Relaxed structures: MgZn3Te4

In MgZn3Te4, every Te atom was replaced by O, S or Se. Each began in the structure of MgZn3Te4, and the atoms and the lattice relaxed within its symmetry.

MgZn3Te4 (Pmm2), relaxed in r2SCAN:
{"group": "Pmm2", "cell": {"a": 4.376, "b": 8.782, "c": 6.211}, "sites": [["Mg", "1d", 0.5, 0.5, 0.001], ["Te", "1a", 0, 0, 0.2432], ["Te", "1b", 0, 0.5, 0.2727], ["Te", "2h", 0.5, 0.2408, 0.7428], ["Zn", "1c", 0.5, 0, 0.9982], ["Zn", "2g", 0, 0.2427, 0.4996]]}

MgZn3Te4 (Pmm2), relaxed in PBEsol:
{"group": "Pmm2", "cell": {"a": 4.342, "b": 8.724, "c": 6.169}, "sites": [["Mg", "1d", 0.5, 0.5, 0.0005], ["Te", "1a", 0, 0, 0.2427], ["Te", "1b", 0, 0.5, 0.2753], ["Te", "2h", 0.5, 0.2397, 0.742], ["Zn", "1c", 0.5, 0, 0.9985], ["Zn", "2g", 0, 0.2421, 0.4995]]}

MgZn3O4 (Pmm2), relaxed in r2SCAN:
{"group": "Pmm2", "cell": {"a": 3.228, "b": 6.441, "c": 4.539}, "sites": [["Mg", "1d", 0.5, 0.5, 0.0038], ["O", "1a", 0, 0, 0.2489], ["O", "1b", 0, 0.5, 0.2479], ["O", "2h", 0.5, 0.252, 0.7512], ["Zn", "1c", 0.5, 0, 0.9966], ["Zn", "2g", 0, 0.25, 0.5002]]}

MgZn3S4 (Pmm2), relaxed in r2SCAN:
{"group": "Pmm2", "cell": {"a": 3.854, "b": 7.724, "c": 5.46}, "sites": [["Mg", "1d", 0.5, 0.5, 0.0013], ["S", "1a", 0, 0, 0.2444], ["S", "1b", 0, 0.5, 0.2691], ["S", "2h", 0.5, 0.2422, 0.7437], ["Zn", "1c", 0.5, 0, 0.9983], ["Zn", "2g", 0, 0.2441, 0.4998]]}

MgZn3S4 (Pmm2), relaxed in PBEsol:
{"group": "Pmm2", "cell": {"a": 3.833, "b": 7.687, "c": 5.434}, "sites": [["Mg", "1d", 0.5, 0.5, 0.0009], ["S", "1a", 0, 0, 0.2439], ["S", "1b", 0, 0.5, 0.2716], ["S", "2h", 0.5, 0.2411, 0.7428], ["Zn", "1c", 0.5, 0, 0.9986], ["Zn", "2g", 0, 0.2436, 0.4997]]}

MgZn3Se4 (Pmm2), relaxed in r2SCAN:
{"group": "Pmm2", "cell": {"a": 4.051, "b": 8.119, "c": 5.739}, "sites": [["Mg", "1d", 0.5, 0.5, 0.0017], ["Se", "1a", 0, 0, 0.244], ["Se", "1b", 0, 0.5, 0.2695], ["Se", "2h", 0.5, 0.2423, 0.7437], ["Zn", "1c", 0.5, 0, 0.9979], ["Zn", "2g", 0, 0.2438, 0.4997]]}

MgZn3Se4 (Pmm2), relaxed in PBEsol:
{"group": "Pmm2", "cell": {"a": 4.03, "b": 8.084, "c": 5.714}, "sites": [["Mg", "1d", 0.5, 0.5, 0.0013], ["Se", "1a", 0, 0, 0.2435], ["Se", "1b", 0, 0.5, 0.2721], ["Se", "2h", 0.5, 0.2412, 0.7428], ["Zn", "1c", 0.5, 0, 0.9982], ["Zn", "2g", 0, 0.2432, 0.4996]]}
